Relaxed structures: Ge2SbInTe5

Biaxial strain was applied to Ge2SbInTe5 in the (0001) plane. Positive strain is tensile. The atoms and the rest of the lattice relaxed, so that the only stress is the imposed one.

Ge2SbInTe5 (P3m1), relaxed in r2SCAN+rVV10:
{"group": "P3m1", "cell": {"a": 4.239, "c": 34.13}, "sites": [["Ge", "1a", 0, 0, 0.1629], ["Ge", "1a", 0, 0, 0.6652], ["Ge", "1b", "1/3", "2/3", 0.9467], ["Ge", "1c", "2/3", "1/3", 0.5603], ["In", "1b", "1/3", "2/3", 0.4515], ["In", "1c", "2/3", "1/3", 0.0534], ["Sb", "1a", 0, 0, 0.337], ["Sb", "1a", 0, 0, 0.8389], ["Te", "1a", 0, 0, 0.4983], ["Te", "1a", 0, 0, 0.9986], ["Te", "1b", "1/3", "2/3", 0.0995], ["Te", "1b", "1/3", "2/3", 0.2876], ["Te", "1b", "1/3", "2/3", 0.602], ["Te", "1b", "1/3", "2/3", 0.7894], ["Te", "1c", "2/3", "1/3", 0.2041], ["Te", "1c", "2/3", "1/3", 0.398], ["Te", "1c", "2/3", "1/3", 0.7063], ["Te", "1c", "2/3", "1/3", 0.9001]]}

Ge2SbInTe5 (P3m1), relaxed in rVV10:
{"group": "P3m1", "cell": {"a": 4.341, "c": 34.5}, "sites": [["Ge", "1a", 0, 0, 0.1651], ["Ge", "1a", 0, 0, 0.6674], ["Ge", "1b", "1/3", "2/3", 0.9462], ["Ge", "1c", "2/3", "1/3", 0.5605], ["In", "1b", "1/3", "2/3", 0.4503], ["In", "1c", "2/3", "1/3", 0.0543], ["Sb", "1a", 0, 0, 0.3348], ["Sb", "1a", 0, 0, 0.8368], ["Te", "1a", 0, 0, 0.4979], ["Te", "1a", 0, 0, 0.9992], ["Te", "1b", "1/3", "2/3", 0.1012], ["Te", "1b", "1/3", "2/3", 0.2854], ["Te", "1b", "1/3", "2/3", 0.6027], ["Te", "1b", "1/3", "2/3", 0.7874], ["Te", "1c", "2/3", "1/3", 0.2067], ["Te", "1c", "2/3", "1/3", 0.3964], ["Te", "1c", "2/3", "1/3", 0.7088], ["Te", "1c", "2/3", "1/3", 0.8991]]}

Ge2SbInTe5 (P3m1), -2.4% biaxial strain in the (0001) plane, relaxed in r2SCAN+rVV10:
{"group": "P3m1", "cell": {"a": 4.137, "c": 35.245}, "sites": [["Ge", "1a", 0, 0, 0.1619], ["Ge", "1a", 0, 0, 0.6654], ["Ge", "1b", "1/3", "2/3", 0.9476], ["Ge", "1c", "2/3", "1/3", 0.5603], ["In", "1b", "1/3", "2/3", 0.4511], ["In", "1c", "2/3", "1/3", 0.0527], ["Sb", "1a", 0, 0, 0.3377], ["Sb", "1a", 0, 0, 0.8405], ["Te", "1a", 0, 0, 0.4974], ["Te", "1a", 0, 0, 0.9981], ["Te", "1b", "1/3", "2/3", 0.0988], ["Te", "1b", "1/3", "2/3", 0.2882], ["Te", "1b", "1/3", "2/3", 0.602], ["Te", "1b", "1/3", "2/3", 0.791], ["Te", "1c", "2/3", "1/3", 0.2031], ["Te", "1c", "2/3", "1/3", 0.3976], ["Te", "1c", "2/3", "1/3", 0.7063], ["Te", "1c", "2/3", "1/3", 0.9004]]}

Ge2SbInTe5 (P3m1), -2.4% biaxial strain in the (0001) plane, relaxed in rVV10:
{"group": "P3m1", "cell": {"a": 4.237, "c": 35.56}, "sites": [["Ge", "1a", 0, 0, 0.1645], ["Ge", "1a", 0, 0, 0.6677], ["Ge", "1b", "1/3", "2/3", 0.9466], ["Ge", "1c", "2/3", "1/3", 0.5607], ["In", "1b", "1/3", "2/3", 0.4502], ["In", "1c", "2/3", "1/3", 0.0535], ["Sb", "1a", 0, 0, 0.3356], ["Sb", "1a", 0, 0, 0.8379], ["Te", "1a", 0, 0, 0.4972], ["Te", "1a", 0, 0, 0.9984], ["Te", "1b", "1/3", "2/3", 0.1], ["Te", "1b", "1/3", "2/3", 0.286], ["Te", "1b", "1/3", "2/3", 0.6028], ["Te", "1b", "1/3", "2/3", 0.7884], ["Te", "1c", "2/3", "1/3", 0.2061], ["Te", "1c", "2/3", "1/3", 0.3964], ["Te", "1c", "2/3", "1/3", 0.709], ["Te", "1c", "2/3", "1/3", 0.899]]}

Ge2SbInTe5 (P3m1), -1.2% biaxial strain in the (0001) plane, relaxed in r2SCAN+rVV10:
{"group": "P3m1", "cell": {"a": 4.188, "c": 34.685}, "sites": [["Ge", "1a", 0, 0, 0.1625], ["Ge", "1a", 0, 0, 0.6652], ["Ge", "1b", "1/3", "2/3", 0.947], ["Ge", "1c", "2/3", "1/3", 0.5603], ["In", "1b", "1/3", "2/3", 0.4514], ["In", "1c", "2/3", "1/3", 0.053], ["Sb", "1a", 0, 0, 0.3374], ["Sb", "1a", 0, 0, 0.8396], ["Te", "1a", 0, 0, 0.498], ["Te", "1a", 0, 0, 0.9983], ["Te", "1b", "1/3", "2/3", 0.099], ["Te", "1b", "1/3", "2/3", 0.288], ["Te", "1b", "1/3", "2/3", 0.6021], ["Te", "1b", "1/3", "2/3", 0.7901], ["Te", "1c", "2/3", "1/3", 0.2037], ["Te", "1c", "2/3", "1/3", 0.3979], ["Te", "1c", "2/3", "1/3", 0.7063], ["Te", "1c", "2/3", "1/3", 0.9002]]}

Ge2SbInTe5 (P3m1), -1.2% biaxial strain in the (0001) plane, relaxed in rVV10:
{"group": "P3m1", "cell": {"a": 4.289, "c": 35.027}, "sites": [["Ge", "1a", 0, 0, 0.1649], ["Ge", "1a", 0, 0, 0.6675], ["Ge", "1b", "1/3", "2/3", 0.9463], ["Ge", "1c", "2/3", "1/3", 0.5607], ["In", "1b", "1/3", "2/3", 0.4503], ["In", "1c", "2/3", "1/3", 0.0538], ["Sb", "1a", 0, 0, 0.3352], ["Sb", "1a", 0, 0, 0.8373], ["Te", "1a", 0, 0, 0.4976], ["Te", "1a", 0, 0, 0.9988], ["Te", "1b", "1/3", "2/3", 0.1005], ["Te", "1b", "1/3", "2/3", 0.2857], ["Te", "1b", "1/3", "2/3", 0.6028], ["Te", "1b", "1/3", "2/3", 0.7878], ["Te", "1c", "2/3", "1/3", 0.2065], ["Te", "1c", "2/3", "1/3", 0.3965], ["Te", "1c", "2/3", "1/3", 0.7089], ["Te", "1c", "2/3", "1/3", 0.899]]}

Ge2SbInTe5 (P3m1), +1.2% biaxial strain in the (0001) plane, relaxed in r2SCAN+rVV10:
{"group": "P3m1", "cell": {"a": 4.289, "c": 33.597}, "sites": [["Ge", "1a", 0, 0, 0.1633], ["Ge", "1a", 0, 0, 0.6652], ["Ge", "1b", "1/3", "2/3", 0.9467], ["Ge", "1c", "2/3", "1/3", 0.5601], ["In", "1b", "1/3", "2/3", 0.4514], ["In", "1c", "2/3", "1/3", 0.0539], ["Sb", "1a", 0, 0, 0.3364], ["Sb", "1a", 0, 0, 0.8385], ["Te", "1a", 0, 0, 0.4985], ["Te", "1a", 0, 0, 0.9991], ["Te", "1b", "1/3", "2/3", 0.1003], ["Te", "1b", "1/3", "2/3", 0.2871], ["Te", "1b", "1/3", "2/3", 0.6017], ["Te", "1b", "1/3", "2/3", 0.789], ["Te", "1c", "2/3", "1/3", 0.2044], ["Te", "1c", "2/3", "1/3", 0.3978], ["Te", "1c", "2/3", "1/3", 0.7064], ["Te", "1c", "2/3", "1/3", 0.9003]]}

Ge2SbInTe5 (P3m1), +1.2% biaxial strain in the (0001) plane, relaxed in rVV10:
{"group": "P3m1", "cell": {"a": 4.393, "c": 33.973}, "sites": [["Ge", "1a", 0, 0, 0.1654], ["Ge", "1a", 0, 0, 0.6673], ["Ge", "1b", "1/3", "2/3", 0.9461], ["Ge", "1c", "2/3", "1/3", 0.5603], ["In", "1b", "1/3", "2/3", 0.4501], ["In", "1c", "2/3", "1/3", 0.0547], ["Sb", "1a", 0, 0, 0.3343], ["Sb", "1a", 0, 0, 0.8365], ["Te", "1a", 0, 0, 0.4981], ["Te", "1a", 0, 0, 0.9996], ["Te", "1b", "1/3", "2/3", 0.102], ["Te", "1b", "1/3", "2/3", 0.285], ["Te", "1b", "1/3", "2/3", 0.6025], ["Te", "1b", "1/3", "2/3", 0.7871], ["Te", "1c", "2/3", "1/3", 0.207], ["Te", "1c", "2/3", "1/3", 0.3962], ["Te", "1c", "2/3", "1/3", 0.7088], ["Te", "1c", "2/3", "1/3", 0.8993]]}

Ge2SbInTe5 (P3m1), +2.4% biaxial strain in the (0001) plane, relaxed in r2SCAN+rVV10:
{"group": "P3m1", "cell": {"a": 4.34, "c": 33.077}, "sites": [["Ge", "1a", 0, 0, 0.1636], ["Ge", "1a", 0, 0, 0.6652], ["Ge", "1b", "1/3", "2/3", 0.9466], ["Ge", "1c", "2/3", "1/3", 0.5598], ["In", "1b", "1/3", "2/3", 0.4512], ["In", "1c", "2/3", "1/3", 0.0544], ["Sb", "1a", 0, 0, 0.336], ["Sb", "1a", 0, 0, 0.8381], ["Te", "1a", 0, 0, 0.4987], ["Te", "1a", 0, 0, 0.9995], ["Te", "1b", "1/3", "2/3", 0.1011], ["Te", "1b", "1/3", "2/3", 0.2867], ["Te", "1b", "1/3", "2/3", 0.6015], ["Te", "1b", "1/3", "2/3", 0.7886], ["Te", "1c", "2/3", "1/3", 0.2047], ["Te", "1c", "2/3", "1/3", 0.3975], ["Te", "1c", "2/3", "1/3", 0.7064], ["Te", "1c", "2/3", "1/3", 0.9004]]}

Ge2SbInTe5 (P3m1), +2.4% biaxial strain in the (0001) plane, relaxed in rVV10:
{"group": "P3m1", "cell": {"a": 4.445, "c": 33.459}, "sites": [["Ge", "1a", 0, 0, 0.1655], ["Ge", "1a", 0, 0, 0.6672], ["Ge", "1b", "1/3", "2/3", 0.9461], ["Ge", "1c", "2/3", "1/3", 0.56], ["In", "1b", "1/3", "2/3", 0.4499], ["In", "1c", "2/3", "1/3", 0.0551], ["Sb", "1a", 0, 0, 0.3339], ["Sb", "1a", 0, 0, 0.8362], ["Te", "1a", 0, 0, 0.4984], ["Te", "1a", 0, 0, 0.9999], ["Te", "1b", "1/3", "2/3", 0.1028], ["Te", "1b", "1/3", "2/3", 0.2846], ["Te", "1b", "1/3", "2/3", 0.6023], ["Te", "1b", "1/3", "2/3", 0.7869], ["Te", "1c", "2/3", "1/3", 0.2071], ["Te", "1c", "2/3", "1/3", 0.3959], ["Te", "1c", "2/3", "1/3", 0.7087], ["Te", "1c", "2/3", "1/3", 0.8995]]}

Ge2SbInTe5 (P3m1), +2.4% biaxial strain in the (0001) plane, other dimensions held, relaxed in r2SCAN+rVV10:
{"group": "P3m1", "cell": {"a": 4.34, "c": 34.131}, "sites": [["Ge", "1a", 0, 0, 0.1626], ["Ge", "1a", 0, 0, 0.6656], ["Ge", "1b", "1/3", "2/3", 0.9469], ["Ge", "1c", "2/3", "1/3", 0.5598], ["In", "1b", "1/3", "2/3", 0.4512], ["In", "1c", "2/3", "1/3", 0.0531], ["Sb", "1a", 0, 0, 0.3379], ["Sb", "1a", 0, 0, 0.8404], ["Te", "1a", 0, 0, 0.4968], ["Te", "1a", 0, 0, 0.9984], ["Te", "1b", "1/3", "2/3", 0.0981], ["Te", "1b", "1/3", "2/3", 0.2898], ["Te", "1b", "1/3", "2/3", 0.6003], ["Te", "1b", "1/3", "2/3", 0.792], ["Te", "1c", "2/3", "1/3", 0.2026], ["Te", "1c", "2/3", "1/3", 0.3979], ["Te", "1c", "2/3", "1/3", 0.7057], ["Te", "1c", "2/3", "1/3", 0.901]]}

Ge2SbInTe5 (P3m1), +2.4% biaxial strain in the (0001) plane, other dimensions held, relaxed in rVV10:
{"group": "P3m1", "cell": {"a": 4.445, "c": 34.501}, "sites": [["Ge", "1a", 0, 0, 0.1653], ["Ge", "1a", 0, 0, 0.6682], ["Ge", "1b", "1/3", "2/3", 0.9463], ["Ge", "1c", "2/3", "1/3", 0.5604], ["In", "1b", "1/3", "2/3", 0.4498], ["In", "1c", "2/3", "1/3", 0.0542], ["Sb", "1a", 0, 0, 0.3349], ["Sb", "1a", 0, 0, 0.8377], ["Te", "1a", 0, 0, 0.4964], ["Te", "1a", 0, 0, 0.9991], ["Te", "1b", "1/3", "2/3", 0.1002], ["Te", "1b", "1/3", "2/3", 0.2866], ["Te", "1b", "1/3", "2/3", 0.6014], ["Te", "1b", "1/3", "2/3", 0.7894], ["Te", "1c", "2/3", "1/3", 0.2059], ["Te", "1c", "2/3", "1/3", 0.3959], ["Te", "1c", "2/3", "1/3", 0.7086], ["Te", "1c", "2/3", "1/3", 0.8998]]}
